Relaxed structures: TiMoN

Films of TiMoN with (110) faces were cut to different thicknesses. Each has the bulk's composition, and bare surfaces. The in-plane lattice was held at the bulk's, and all atoms relaxed.

The (110) surface of TiMoN (I41md), 4.4 Å film, relaxed in optB88-vdW (CP2K):
9
Lattice="5.0322 0.0336 0 -1.4739 4.8117 0 0 0 15.962" pbc="T T F"
N 1.432 3.592 6.485
Ti 2.948 2.473 6.572
Mo -0.093 4.819 6.686
Mo 3.687 0.089 7.981
Ti 0.598 2.358 7.981
N 3.916 3.65 7.981
Mo 3.075 2.314 9.276
Ti 1.192 0.081 9.39
N -0.33 1.192 9.477

The (110) surface of TiMoN (I41md), 5.9 Å film, relaxed in optB88-vdW (CP2K):
12
Lattice="5.0322 0.0336 0 -1.4739 4.8117 0 0 0 17.443" pbc="T T F"
N 1.452 3.605 6.467
Ti 2.952 2.486 6.559
Mo -0.08 4.798 6.676
Ti 0.538 2.33 7.937
N 3.909 3.63 7.932
Mo 3.712 0.089 7.965
N 4.646 1.224 9.511
Mo 2.975 2.494 9.478
Ti -0.198 4.736 9.506
Mo 0.657 2.392 10.767
Ti 3.689 0.08 10.884
N 2.189 1.199 10.976

The (110) surface of TiMoN (I41md), 7.4 Å film, relaxed in optB88-vdW (CP2K):
15
Lattice="5.0322 0.0336 0 -1.4739 4.8117 0 0 0 18.924" pbc="T T F"
N 1.455 3.605 6.438
Ti 2.972 2.532 6.499
Mo -0.073 4.801 6.677
Mo 3.734 0.081 7.95
Ti 0.563 2.35 7.946
N 3.912 3.617 7.942
N 4.662 1.238 9.462
Mo 2.963 2.486 9.462
Ti -0.184 4.797 9.462
N 2.168 1.241 10.982
Mo 0.456 2.435 10.974
Ti 2.374 4.816 10.978
Mo -0.155 4.689 12.247
Ti 2.922 2.463 12.425
N 1.444 3.59 12.486
